MoAu3 (Pmmn)

MoAu3 was built from MoNi3 (Pmmn) by replacing Ni by Au.

How was it computed?
VASP relaxed the cell in PBEsol, with PBE PAW potentials (Mo_sv, Au), a 500 eV cutoff, Gaussian smearing of 0.1 eV. That geometry also served for r2SCAN (VASP) and OFR2 (VASP). A copy was also relaxed with the machine-learned potential SevenNet-0.

Computing times, on virtual CPUs of a shared Intel Xeon server
Method | k-points | One run
PBEsol (VASP) | 9×7×8 | not given
r2SCAN (VASP) | 9×7×8 | not given
OFR2 (VASP) | 9×7×8 | not given
SevenNet-0 | n/a | under 1 s on 1 CPU
PBEsol+DMFT (w2dynamics) | 8×8×6 | 8.5 min on 8 CPUs
One run is the wall time to compute the 8-atom cell from scratch, at fixed geometry with those k-points, plus any analysis of its bands, orbitals and charges, which differs between methods. DMFT's k-points and times are for primitive cells, which can have fewer atoms, and one run covers its bands and all the iterations of its loop.

Optical values are for the mean permittivity over polarisations, from direct transitions, broadened by 0.1 eV or more, and lack excitons, local fields and phonons. They have a k-mesh of their own (14×10×12), which can leave them a few per cent off. Free electrons have Gaussian fillings of 0.2 eV here, and an assumed damping of 0.1 eV. In tests on known metals, the reflectance of orange or red light was typically 5 points off, but up to 30 in coloured ones such as copper and gold. In tests on known crystals, the index and extinction at 193 nm were typically 0.1 off, and at times 0.6. OFR2 is an orbital-free form of r2SCAN, made for metals, which takes the density's Laplacian in place of the kinetic energy density. Bulk MoAu3 was computed with parallel spins. At its relaxed geometry under PBEsol, the lower of two antiparallel starts ends within 15 meV per magnetic atom, so the true order is left open.

Where are the atoms?
The crystal is orthorhombic (Pmmn). Its primitive cell in POSCAR format:
MoAu3
1.0
4.6491 0 0
0 5.9287 0
0 0 4.7994
Au Mo
6 2
Direct
0.5 0 0.1565
0 0.5 0.8435
0.5 0.2515 0.6705
0 0.2485 0.3295
0.5 0.7485 0.6705
0 0.7515 0.3295
0.5 0.5 0.1747
0 0 0.8253

What is known of its stability?
At 0 K, SevenNet-0 finds no imaginary vibration in a supercell of 64 atoms. In PBEsol it is unstable against its elements.

What does the calculation predict?
Formation energy (eV/atom): PBEsol gives 0.302, SevenNet-0 gives 0.203
Spin moment per atom (μB): PBEsol gives 0.21, r2SCAN gives 0.42, OFR2 gives 0.25
Volume per atom (Å³): PBEsol gives 16.54, SevenNet-0 gives 17.86
Reflectance at 589 nm (%): PBEsol gives 50.9, OFR2 gives 50.4
Refractive index at 589 nm: PBEsol gives 3.52, OFR2 gives 3.49
Extinction coefficient at 193 nm: PBEsol gives 2.20, OFR2 gives 2.21
Bulk modulus (GPa): SevenNet-0 gives 136

It has no band gap in PBEsol, and the states at the Fermi level are mainly Mo d and Au d. Dynamical mean-field theory (PBEsol+DMFT in w2dynamics; U = 3.2 eV and J = 0.53 eV on Mo d) describes the paramagnet at 600 K. Such results depend on U and J. The paramagnet is a metal whose quasiparticles are damped, so its mass enhancement is rough. It has a mass enhancement of 1.8 and unscreened d moments of up to 1.1 μB.